Relaxed structures: UNi2Sn

One point defect at a time was put into UNi2Sn: Sn vacancy; U vacancy; O interstitial. The perfect cell has 32 atoms. In each cell the atoms and the lattice relaxed.

A neutral Sn vacancy in UNi2Sn (Fm-3m), 32-atom cell, spin-polarized, relaxed in PBEsol (doubtful):
{"group": "Fm-3m", "cell": {"a": 12.727}, "sites": [["Ni", "32f", 0.1206, 0.1206, 0.1206], ["Ni", "32f", 0.13, 0.13, 0.37], ["Sn", "4a", 0, 0, 0], ["Sn", "24d", 0, 0.25, 0.25], ["U", "8c", 0.25, 0.25, 0.25], ["U", "24e", 0, 0, 0.2631]]}

A neutral Sn vacancy in UNi2Sn (Fm-3m), 32-atom cell, spin-polarized, relaxed in r2SCAN (doubtful):
{"group": "Fm-3m", "cell": {"a": 12.922}, "sites": [["Ni", "32f", 0.1206, 0.1206, 0.1206], ["Ni", "32f", 0.1334, 0.1334, 0.3666], ["Sn", "4a", 0, 0, 0], ["Sn", "24d", 0, 0.25, 0.25], ["U", "8c", 0.25, 0.25, 0.25], ["U", "24e", 0, 0, 0.2627]]}
